Orthorhombic LiGe2C4 from first principles

The starting structure is that of LiC6 (P6/mmm), with 1/3 of the C replaced by Ge in one ordered arrangement.

The geometry is from PBE (GPAW, 550 eV cutoff) under symmetry constraints. Values from the machine-learned potential PET-OMAD-S follow a separate relaxation.

Computing times, on virtual CPUs of a shared server
Method | k-points | One run
PBE (GPAW) | 10×8×8 | 81 s on 2 CPUs
r2SCAN (VASP) | 10×8×8 | not given
PET-OMAD-S | n/a | under 1 s on 1 CPU
One run is the wall time to compute the 7-atom cell from scratch, at fixed geometry with those k-points, plus any analysis of its bands, orbitals and charges, which differs between methods.

A machine-learned potential finds that this structure, once disturbed, distorts and gains at least 124 meV per atom. The density of states is a broadened average over interpolated bands, and can be 20% or more from the value at the Fermi level itself. The formation energy's elemental references include diamond-cubic C.

Property | PBE | PET-OMAD-S
Formation energy (eV/atom) | 0.563 | 0.590
Volume per atom (Å³) | 12.68 | 11.59
Density of states at E_F (states/eV per atom) | 0.31 | n/a

It has no band gap in PBE, and the states at the Fermi level are mainly C p and Ge p. The tight-binding model GFN1-xTB has no result, as it relaxes the crystal to another structure.

At 0 K, PET-OMAD-S finds it unstable, with imaginary vibration at the zone centre (down to 65i cm⁻¹). In PBE it is unstable against its elements.

data_LiGe2C4
_symmetry_space_group_name_H-M 'Amm2'
_symmetry_Int_Tables_number 38
_cell_length_a 3.573
_cell_length_b 4.815
_cell_length_c 10.32
_cell_angle_alpha 90
_cell_angle_beta 90
_cell_angle_gamma 90
loop_
_atom_site_label
_atom_site_fract_x
_atom_site_fract_y
_atom_site_fract_z
Li1 0 0 0.0187
C1 0.5 0.151 0.1297
C2 0.5 0.3499 0.0323
Ge1 0.5 0.2552 0.3286